Relaxed structures: MgSc2TaN4

One point defect at a time was put into MgSc2TaN4: N vacancy (next to 2 Mg, 3 Sc and 1 Ta); Sc vacancy (site 2 of 2). The perfect cell has 32 atoms. Its lattice was held, and the atoms relaxed.

MgSc2TaN4 (P2/m), relaxed in r2SCAN:
{"group": "P2/m", "cell": {"a": 5.397, "b": 3.127, "c": 5.407, "beta": 109.03}, "sites": [["Mg", "1a", 0, 0, 0], ["N", "2m", 0.2412, 0, 0.7418], ["N", "2n", 0.2422, 0.5, 0.2606], ["Sc", "1e", 0.5, 0.5, 0], ["Sc", "1g", 0.5, 0, 0.5], ["Ta", "1f", 0, 0.5, 0.5]]}

MgSc2TaN4 (P2/m), relaxed in PBEsol:
{"group": "P2/m", "cell": {"a": 5.369, "b": 3.109, "c": 5.385, "beta": 109.08}, "sites": [["Mg", "1a", 0, 0, 0], ["N", "2m", 0.2419, 0, 0.7418], ["N", "2n", 0.2432, 0.5, 0.2604], ["Sc", "1e", 0.5, 0.5, 0], ["Sc", "1g", 0.5, 0, 0.5], ["Ta", "1f", 0, 0.5, 0.5]]}

MgSc2TaN4 (P2/m), relaxed in r2SCAN+SOC:
{"group": "P2/m", "cell": {"a": 5.396, "b": 3.126, "c": 5.406, "beta": 109.03}, "sites": [["Mg", "1a", 0, 0, 0], ["N", "2m", 0.2412, 0, 0.7417], ["N", "2n", 0.2421, 0.5, 0.2606], ["Sc", "1e", 0.5, 0.5, 0], ["Sc", "1g", 0.5, 0, 0.5], ["Ta", "1f", 0, 0.5, 0.5]]}

A neutral N vacancy (next to 2 Mg, 3 Sc and 1 Ta) in MgSc2TaN4 (P2/m), 32-atom cell, relaxed in r2SCAN:
31
Lattice="3.6301 0 5.114 -5.3968 6.2536 -0.004 -5.3968 -6.2536 -0.004" pbc="T T T"
Sc -2.703 -1.581 0.006
Sc -8.099 -1.546 0.002
Mg -5.389 -0.023 0.011
Mg -5.389 3.15 0.011
N -4.543 -1.585 1.321
N -7.159 0.004 1.311
N -1.74 0.023 1.322
N -4.548 1.563 1.314
N -7.159 3.123 1.311
N -1.74 3.104 1.322
N -4.543 4.712 1.321
Sc -3.597 -0.015 2.533
Ta -6.277 1.563 2.539
Sc -3.597 3.142 2.533
Sc -3.553 -3.089 2.589
Ta -6.264 -1.577 2.551
Ta -0.867 -1.55 2.555
Ta -0.996 1.563 2.61
Sc -3.553 6.216 2.589
N -2.615 -4.69 3.777
N -0.009 -3.136 3.797
N -2.626 -1.567 3.784
N -5.406 0.009 3.793
N -0.016 0.004 3.784
N -2.615 1.563 3.804
N -0.016 3.123 3.784
N -2.626 4.693 3.784
Sc -4.389 1.563 5.043
Mg -1.781 -3.102 5.085
Sc 0.922 1.563 5.103
Mg -1.781 6.229 5.085

A neutral N vacancy (next to 2 Mg, 3 Sc and 1 Ta) in MgSc2TaN4 (P2/m), 32-atom cell, relaxed in PBEsol:
31
Lattice="3.6082 0 5.0896 -5.3692 6.2187 -0.0005 -5.3692 -6.2187 -0.0005" pbc="T T T"
Sc -2.688 -1.571 0.008
Sc -8.057 -1.538 0.008
Mg -5.361 -0.025 0.014
Mg -5.361 3.134 0.014
N -4.514 -1.577 1.318
N -7.127 0.004 1.308
N -1.737 0.021 1.317
N -4.52 1.555 1.308
N -7.127 3.106 1.308
N -1.737 3.088 1.317
N -4.514 4.686 1.318
Ta -6.234 -1.567 2.545
Ta -0.865 -1.543 2.545
Sc -3.582 -0.014 2.523
Ta -6.247 1.555 2.529
Sc -3.582 3.124 2.523
Sc -3.534 -3.069 2.582
Ta -0.994 1.555 2.601
Sc -3.534 6.179 2.582
N -2.611 -4.664 3.76
N -2.619 -1.559 3.769
N -5.378 0.009 3.781
N -0.014 0.006 3.766
N -2.612 1.555 3.789
N -5.378 3.1 3.781
N -0.014 3.103 3.766
N -2.619 4.669 3.769
Sc -4.37 1.555 5.022
Mg -1.772 -3.094 5.071
Sc 0.913 1.555 5.081
Mg -1.772 6.203 5.071

A neutral N vacancy (next to 2 Mg, 3 Sc and 1 Ta) in MgSc2TaN4 (P2/m), 32-atom cell, relaxed in r2SCAN+SOC:
31
Lattice="3.6295 0 5.1136 -5.3959 6.2528 -0.0041 -5.3959 -6.2528 -0.0041" pbc="T T T"
Sc -2.702 -1.581 0.006
Sc -8.098 -1.546 0.001
Mg -5.388 -0.023 0.011
Mg -5.388 3.149 0.011
N -4.542 -1.585 1.321
N -7.157 0.004 1.311
N -1.74 0.023 1.321
N -4.548 1.563 1.314
N -7.157 3.122 1.311
N -1.74 3.104 1.321
N -4.542 4.712 1.321
Sc -3.596 -0.015 2.532
Ta -6.276 1.563 2.539
Sc -3.596 3.141 2.532
Sc -3.552 -3.089 2.589
Ta -6.263 -1.577 2.551
Ta -0.868 -1.55 2.555
Ta -0.995 1.563 2.609
Sc -3.552 6.215 2.589
N -2.614 -4.69 3.776
N -0.009 -3.135 3.797
N -2.625 -1.566 3.783
N -5.405 0.009 3.793
N -0.016 0.004 3.783
N -2.615 1.563 3.803
N -0.016 3.123 3.783
N -2.625 4.693 3.783
Sc -4.387 1.563 5.043
Mg -1.781 -3.102 5.085
Sc 0.922 1.563 5.102
Mg -1.781 6.228 5.085

A neutral Sc vacancy (site 2 of 2) in MgSc2TaN4 (P2/m), 32-atom cell, relaxed in r2SCAN:
{"group": "C2/m", "cell": {"a": 10.794, "b": 12.507, "c": 6.271, "beta": 125.41}, "sites": [["Mg", "2a", 0, 0, 0], ["Mg", "2b", 0, 0.5, 0], ["Mg", "4g", 0, 0.2588, 0], ["N", "4i", 0.2455, 0, 0.2553], ["N", "4i", 0.2458, 0.5, 0.2638], ["N", "8j", 0.0009, 0.376, 0.7448], ["N", "8j", 0.0142, 0.1327, 0.252], ["N", "8j", 0.2472, 0.2456, 0.7366], ["Sc", "2d", 0, 0.5, 0.5], ["Sc", "4h", 0, 0.2551, 0.5], ["Sc", "8j", 0.246, 0.123, 0.9916], ["Ta", "8j", 0.232, 0.1226, 0.4888]]}

A neutral Sc vacancy (site 2 of 2) in MgSc2TaN4 (P2/m), 32-atom cell, relaxed in PBEsol:
{"group": "C2/m", "cell": {"a": 10.738, "b": 12.437, "c": 6.239, "beta": 125.34}, "sites": [["Mg", "2a", 0, 0, 0], ["Mg", "2b", 0, 0.5, 0], ["Mg", "4g", 0, 0.2581, 0], ["N", "4i", 0.2461, 0.5, 0.2626], ["N", "4i", 0.2465, 0, 0.2553], ["N", "8j", 0.0008, 0.3759, 0.2573], ["N", "8j", 0.0137, 0.1324, 0.2525], ["N", "8j", 0.247, 0.2459, 0.7375], ["Sc", "2d", 0, 0.5, 0.5], ["Sc", "4h", 0, 0.254, 0.5], ["Sc", "8j", 0.2456, 0.1231, 0.9916], ["Ta", "8j", 0.2343, 0.1227, 0.4908]]}

A neutral Sc vacancy (site 2 of 2) in MgSc2TaN4 (P2/m), 32-atom cell, relaxed in r2SCAN+SOC:
{"group": "C2/m", "cell": {"a": 10.792, "b": 12.506, "c": 6.271, "beta": 125.41}, "sites": [["Mg", "2a", 0, 0, 0], ["Mg", "2b", 0, 0.5, 0], ["Mg", "4g", 0, 0.2588, 0], ["N", "4i", 0.2455, 0, 0.2554], ["N", "4i", 0.2458, 0.5, 0.2639], ["N", "8j", 0.0009, 0.376, 0.7448], ["N", "8j", 0.0143, 0.1327, 0.252], ["N", "8j", 0.2472, 0.2456, 0.7365], ["Sc", "2d", 0, 0.5, 0.5], ["Sc", "4h", 0, 0.255, 0.5], ["Sc", "8j", 0.246, 0.123, 0.9916], ["Ta", "8j", 0.232, 0.1225, 0.4889]]}
